Relaxed structures: Al2GaP2As

Films of Al2GaP2As with (010) faces were cut to different thicknesses. Each has the bulk's composition, and bare surfaces. Indices refer to the conventional cell of the ordered crystal (Imm2). The in-plane lattice was held at the bulk's, and all atoms relaxed.

The (010) surface of Al2GaP2As (Imm2), 5.9 Å film, relaxed in PBEsol (VASP):
6
Lattice="3.9132 0 0 0 5.5272 0 0 0 17.0157" pbc="T T F"
P 0 4.162 6.351
Al 1.957 3.005 6.875
As 1.957 1.18 8.508
Ga 0 5.213 8.508
Al 1.957 3.005 10.141
P 0 4.162 10.664

The (010) surface of Al2GaP2As (Imm2), 17.6 Å film, relaxed in PBEsol (VASP):
18
Lattice="3.9132 0 0 0 5.5272 0 0 0 28.7492" pbc="T T F"
P 0 4.25 6.341
Al 1.957 3.137 6.943
Ga 0 5.378 8.422
As 1.957 1.304 8.522
P 0 4.096 10.443
Al 1.957 2.739 10.534
P 1.957 1.319 12.422
Al 0 5.497 12.356
Ga 1.957 2.646 14.375
As 0 4.094 14.375
P 1.957 1.319 16.328
Al 0 5.497 16.393
Al 1.957 2.739 18.216
P 0 4.096 18.306
As 1.957 1.304 20.227
Ga 0 5.378 20.328
Al 1.957 3.137 21.806
P 0 4.25 22.409
